Tetragonal HfNbCN from first principles

This crystal was built from TiNbCN (P4/mmm; itself made from TiNbN2 by substitution) by replacing Ti by Hf.

Method
The geometry is from PBEsol (VASP, 520 eV cutoff) under symmetry constraints. Values from the machine-learned potential PET-OMAD-S and MS2 (VASP) follow a separate relaxation.

Computing times, on virtual CPUs of a shared server
Method | k-points | One run
PBEsol (VASP) | 11×11×8 | 64 s on 1 CPU
MS2 (VASP) | 11×11×8 | 4 min on 1 CPU
PET-OMAD-S | n/a | under 1 s on 1 CPU
One run is the wall time to compute the 4-atom cell from scratch, at fixed geometry with those k-points, plus any analysis of its bands, orbitals and charges, which differs between methods.

The density of states is a broadened average over interpolated bands, and can be 20% or more from the value at the Fermi level itself. The formation energy's elemental references include diamond-cubic C. The Fermi velocity is from interpolated bands, which at times puts it 10 to 20% too low.

Properties
Property | Method and value
Formation energy (eV/atom) | PBEsol gives −1.211, PET-OMAD-S gives −1.189, MS2 gives −1.067
Volume per atom (Å³) | PBEsol gives 11.25, PET-OMAD-S gives 11.30, MS2 gives 11.46
Bulk modulus (GPa) | PBEsol gives 297, PET-OMAD-S gives 264
Density of states at E_F (states/eV per atom) | PBEsol gives 0.34, MS2 gives 0.35
Shear modulus (GPa) | PBEsol gives 198, PET-OMAD-S gives 154
Debye temperature from elasticity (K) | PBEsol gives 625, PET-OMAD-S gives 553
Highest phonon at Γ (cm⁻¹) | PBEsol gives 593, PET-OMAD-S gives 594
Mean Fermi velocity (10⁵ m/s) | PBEsol gives 8.3, MS2 gives 8.2

It has no band gap in PBEsol.

Stability
At 0 K, PBEsol finds no imaginary vibration at the zone centre, though PET-OMAD-S finds it unstable, with imaginary vibration in a supercell of 32 atoms (down to 101i cm⁻¹).

Structure
The crystal is tetragonal, P4/mmm (No. 123), with a = 3.182 Å, c = 4.447 Å. Its sites are C 1c (1/2, 1/2, 0); N 1b (0, 0, 1/2); Hf 1a (0, 0, 0); Nb 1d (1/2, 1/2, 1/2).